Relaxed structures: Ga4Sb3P

The amount of Sn in Ga4Sb3P was varied, by putting it in place of one Sb atom in cells of 32 and 16 atoms. In each cell the atoms and the lattice relaxed.

Sn substituting for Sb in Ga4Sb3P (P-43m), 8.33% Sn, relaxed in PBEsol (VASP):
{"group": "I-42m", "cell": {"a": 11.9, "c": 11.846}, "sites": [["Ga", "8i", 0.1311, 0.1311, 0.6191], ["Ga", "8i", 0.1322, 0.1322, 0.113], ["Ga", "16j", 0.1322, 0.3675, 0.382], ["P", "8i", 0.2482, 0.2482, 0.5004], ["Sb", "2b", 0, 0, 0.5], ["Sb", "4c", 0, 0.5, 0], ["Sb", "16j", 0.0009, 0.2494, 0.2487], ["Sn", "2a", 0, 0, 0]]}

Sn substituting for Sb in Ga4Sb3P (P-43m), 16.7% Sn, relaxed in PBEsol (VASP):
{"group": "I-4m2", "cell": {"a": 8.44, "c": 11.767}, "sites": [["Ga", "8i", 0, 0.2354, 0.6371], ["Ga", "8i", 0, 0.2364, 0.1304], ["P", "4e", 0, 0, 0.2484], ["Sb", "2c", 0, 0.5, 0.25], ["Sb", "8g", 0.2475, 0.2475, 0.5], ["Sn", "2d", 0, 0.5, 0.75]]}
